Tetragonal V4PtZn from first principles

This crystal was derived from Ti4NiZn (P4/mmm) by replacing Ti by V, then replacing Ni by Pt.

Structure relaxed by r2SCAN in our DFT code. Relaxed separately: the hybrid HSE06 (our DFT code), PBEsol (our DFT code) and the machine-learned potential PET-OMat-S.

Computing times, on virtual CPUs of a shared AMD EPYC server
Method | k-points | One run
r2SCAN (our DFT code) | 15×15×3 | 38 s on 1 CPU
PBEsol (our DFT code) | 15×15×3 | 24 s on 1 CPU
rSCAN (VASP) | 15×15×3 | not given
HSE06 (our DFT code) | 12×12×3 | 42 s on 4 CPUs
PET-OMat-S | n/a | under 1 s on 1 CPU
PBEsol+DMFT (w2dynamics) | 20×20×4 | not given
One run is the wall time to compute the 6-atom cell from scratch, at fixed geometry with those k-points, plus any analysis of its bands, orbitals and charges, which differs between methods. DMFT's k-points and times are for primitive cells, which can have fewer atoms, and one run covers its bands and all the iterations of its loop.

A machine-learned potential finds that this structure, once disturbed, distorts and gains at least 10 meV per atom. HSE06 tends to make a metal's bands too wide and its moments too large, so a GGA is often nearer to measurement. The density of states is a broadened average over interpolated bands, and can be 20% or more from the value at the Fermi level itself.

data_V4PtZn
_symmetry_space_group_name_H-M 'P4/mmm'
_symmetry_Int_Tables_number 123
_cell_length_a 2.602
_cell_length_b 2.602
_cell_length_c 12.214
_cell_angle_alpha 90
_cell_angle_beta 90
_cell_angle_gamma 90
loop_
_atom_site_label
_atom_site_fract_x
_atom_site_fract_y
_atom_site_fract_z
V1 0 0 0.3316
V2 0.5 0.5 0.1627
Pt1 0 0 0
Zn1 0.5 0.5 0.5

Method | Formation energy (eV/atom) | Volume per atom (Å³) | Density of states at E_F (states/eV per atom) | Highest phonon at Γ (cm⁻¹)
r2SCAN | −0.192 | 13.78 | 0.92 | 318
HSE06 | −0.217 | 13.69 | 0.63 | 337
PBEsol | −0.158 | 13.53 | 1.03 | 315
PET-OMat-S | −0.158 | 14.01 | n/a | 291

It has no band gap in r2SCAN, and the states at the Fermi level are mainly V d. It has none in HSE06 either. Dynamical mean-field theory (PBEsol+DMFT in w2dynamics; U = 4.9 eV and J = 0.64 eV on V d) describes the paramagnet at 600 K. Such results depend on U and J. The paramagnet is a Fermi liquid. It has a mass enhancement of 1.4 and no large unscreened d moment.

At 0 K, r2SCAN finds no imaginary vibration at the zone centre, though PBEsol finds almost no stiffness against one strain.